Trigonal Sr3HfTi2O9 from first principles

Sr3HfTi2O9 was derived from Sr3ZrTi2O9 (P-3m1; itself made from SrTiO3 by substitution) by replacing Zr by Hf.

The geometry is from LDA (Quantum ESPRESSO, 60 Ry cutoff) under symmetry constraints. Single-point runs followed with r2SCAN (VASP) and optB86b-vdW (VASP). Values from the machine-learned potential MACE-MPA-0 follow a separate relaxation.

Computing times, on virtual CPUs of a shared server
Method | k-points | One run
LDA (Quantum ESPRESSO) | 5×5×4 | 2.3 min on 8 CPUs
optB86b-vdW (VASP) | 5×5×4 | not given
r2SCAN (VASP) | 5×5×4 | not given
MACE-MPA-0 | n/a | under 1 s on 1 CPU
One run is the wall time to compute the 15-atom cell from scratch, at fixed geometry with those k-points, plus any analysis of its bands, orbitals and charges, which differs between methods.

Property | Method and value
Band gap (eV) | LDA gives 2.27, r2SCAN gives 2.79, optB86b-vdW gives 2.31
Formation energy (eV/atom) | LDA gives −3.622, MACE-MPA-0 gives −3.366
Volume per atom (Å³) | LDA gives 12.12, MACE-MPA-0 gives 12.89
Bulk modulus (GPa) | MACE-MPA-0 gives 167
Harmonic-mean electron mass (m_e) | optB86b-vdW gives 0.597
Harmonic-mean hole mass (m_e) | optB86b-vdW gives 1.17

In LDA the gap is indirect; the valence edge is mainly O p; the conduction edge is mainly Ti d.

At 0 K, MACE-MPA-0 finds it unstable, with imaginary vibration at the zone centre (down to 46i cm⁻¹).

data_Sr3HfTi2O9
_symmetry_space_group_name_H-M 'P-3m1'
_symmetry_Int_Tables_number 164
_cell_length_a 5.55
_cell_length_b 5.55
_cell_length_c 6.816
_cell_angle_alpha 90
_cell_angle_beta 90
_cell_angle_gamma 120
loop_
_atom_site_label
_atom_site_fract_x
_atom_site_fract_y
_atom_site_fract_z
O1 0.3421 0.171 0.1743
O2 0 0.5 0.5
Ti1 0.6667 0.3333 0.3382
Sr1 0.3333 0.6667 0.1754
Sr2 0 0 0.5
Hf1 0 0 0

Hf has 6 O at 2.03 Å; Ti has 6 O at 1.92 to 1.94 Å.